Relaxed structures: FeCo2Pt3Ni2

The amount of Au in FeCo2Pt3Ni2 was varied, by putting it in place of one Co atom (next to 4 Co and 8 Pt) in cells of 32 and 16 atoms. In each cell the atoms and the lattice relaxed.

Au substituting for Co (next to 4 Co and 8 Pt) in FeCo2Pt3Ni2 (P4mm), 12.5% Au, spin-polarized, relaxed in r2SCAN:
{"group": "I4mm", "cell": {"a": 5.549, "c": 27.049}, "sites": [["Au", "2a", 0, 0, 0.6853], ["Co", "2a", 0, 0, 0.05], ["Co", "2a", 0, 0, 0.1845], ["Co", "2a", 0, 0, 0.5511], ["Co", "4b", 0, 0.5, 0.0506], ["Co", "4b", 0, 0.5, 0.1847], ["Fe", "8c", 0.2498, 0.2498, 0.4991], ["Ni", "2a", 0, 0, 0.318], ["Ni", "2a", 0, 0, 0.4468], ["Ni", "2a", 0, 0, 0.8176], ["Ni", "2a", 0, 0, 0.9469], ["Ni", "4b", 0, 0.5, 0.3182], ["Ni", "4b", 0, 0.5, 0.4468], ["Pt", "8c", 0.2451, 0.2451, 0.2545], ["Pt", "8c", 0.2459, 0.2459, 0.1153], ["Pt", "8c", 0.2497, 0.2497, 0.8809]]}

Au substituting for Co (next to 4 Co and 8 Pt) in FeCo2Pt3Ni2 (P4mm), 12.5% Au, spin-polarized, relaxed in PBEsol:
{"group": "I4mm", "cell": {"a": 5.394, "c": 27.806}, "sites": [["Au", "2a", 0, 0, 0.6852], ["Co", "2a", 0, 0, 0.0525], ["Co", "2a", 0, 0, 0.1853], ["Co", "2a", 0, 0, 0.5526], ["Co", "4b", 0, 0.5, 0.052], ["Co", "4b", 0, 0.5, 0.1853], ["Fe", "8c", 0.2495, 0.2495, 0.4997], ["Ni", "2a", 0, 0, 0.3171], ["Ni", "2a", 0, 0, 0.4451], ["Ni", "2a", 0, 0, 0.8165], ["Ni", "2a", 0, 0, 0.9454], ["Ni", "4b", 0, 0.5, 0.317], ["Ni", "4b", 0, 0.5, 0.4453], ["Pt", "8c", 0.246, 0.246, 0.253], ["Pt", "8c", 0.2463, 0.2463, 0.1172], ["Pt", "8c", 0.2498, 0.2498, 0.8803]]}

Au substituting for Co (next to 4 Co and 8 Pt) in FeCo2Pt3Ni2 (P4mm), 25% Au, spin-polarized, relaxed in r2SCAN:
16
Lattice="-2.7864 2.7864 0 -2.7864 -2.7864 0 2.7864 0 13.611" pbc="T T T"
Pt -2.786 0 0.199
Pt 0 0 0.199
Ni -1.393 -1.393 1.903
Ni -1.393 1.393 1.876
Pt -2.786 0 3.583
Pt 0 0 3.583
Ni -1.393 -1.393 5.352
Ni -1.393 1.393 5.36
Fe -2.786 0 6.753
Fe 0 0 6.753
Co -1.393 -1.393 8.149
Co -1.393 1.393 8.142
Pt -2.786 0 9.873
Pt 0 0 9.873
Au -1.393 -1.393 11.846
Co -1.393 1.393 11.832

Au substituting for Co (next to 4 Co and 8 Pt) in FeCo2Pt3Ni2 (P4mm), 25% Au, spin-polarized, relaxed in PBEsol:
16
Lattice="-2.7019 2.7019 0 -2.7019 -2.7019 0 2.7019 0 14.0528" pbc="T T T"
Pt -2.702 0 0.167
Pt 0 0 0.167
Ni -1.351 -1.351 1.929
Ni -1.351 1.351 1.919
Pt -2.702 0 3.68
Pt 0 0 3.68
Ni -1.351 -1.351 5.479
Ni -1.351 1.351 5.487
Fe -2.702 0 6.99
Fe 0 0 6.99
Co -1.351 1.351 8.438
Co -1.351 -1.351 8.474
Pt -2.702 0 10.247
Pt 0 0 10.247
Au -1.351 -1.351 12.235
Co -1.351 1.351 12.242
